Orthorhombic V3WRu2 from first principles

The starting structure is a calculated one from the Alexandria database (agm005708404).

Method
Our DFT code relaxed the cell in r2SCAN, with our DFT code's soft PAW datasets, plane waves to 500 eV, Gaussian smearing of 0.1 eV. That geometry also served for the hybrid HSE06 (our DFT code). A copy was also relaxed with PBEsol (our DFT code) and the machine-learned potential PET-OMat-S.

Computing times, on virtual CPUs of a shared AMD EPYC server
Method | k-points | One run
r2SCAN (our DFT code) | 8×8×6 | 2.1 min on 1 CPU
r2SCAN (VASP) | 8×8×6 | not given
PBEsol (our DFT code) | 8×8×6 | 71 s on 1 CPU
r2SCAN+SOC (our DFT code) | 8×8×6 | 86 s on 4 CPUs
HSE06 (our DFT code) | 8×8×6 | 66 s on 12 CPUs
HSEsol (our DFT code) | 8×8×6 | 52 s on 12 CPUs
PET-OMat-S | n/a | under 1 s on 1 CPU
One run is the wall time to compute the 12-atom cell from scratch, at fixed geometry with those k-points, plus any analysis of its bands, orbitals and charges, which differs between methods.

HSE06 tends to make a metal's bands too wide and its moments too large, so a GGA is often nearer to measurement. The density of states is a broadened average over interpolated bands, and can be 20% or more from the value at the Fermi level itself.

Structure
The crystal is orthorhombic, Cmmm (No. 65), with a = 4.262 Å, b = 12.779 Å, c = 6.031 Å. Its sites are V 4k (0, 0, 0.249), 8n (0, 0.3326, 0.249); Ru 2b (0, 1/2, 0), 2c (0, 1/2, 1/2), 4j (0, 0.1661, 1/2); W 4i (0, 0.1656, 0).

Stability
At 0 K, PBEsol finds no imaginary vibration at the zone centre.

Properties
Property | r2SCAN | HSE06 | PBEsol | PET-OMat-S
Formation energy (eV/atom) | −0.281 | n/a | −0.230 | −0.224
Volume per atom (Å³) | 13.69 | n/a | 13.46 | 13.93
Bulk modulus (GPa) | n/a | n/a | 273 | 236
Density of states within 0.4 eV of E_F (states/eV per atom) | 0.91 | 0.71 | 0.94 | n/a
Shear modulus (GPa) | n/a | n/a | 122 | 106
Debye temperature from elasticity (K) | n/a | n/a | 464 | 436
Highest phonon at Γ (cm⁻¹) | n/a | n/a | 307 | 313

It has no band gap in r2SCAN, and the states at the Fermi level are mainly V d. It has none in HSE06 or HSEsol either.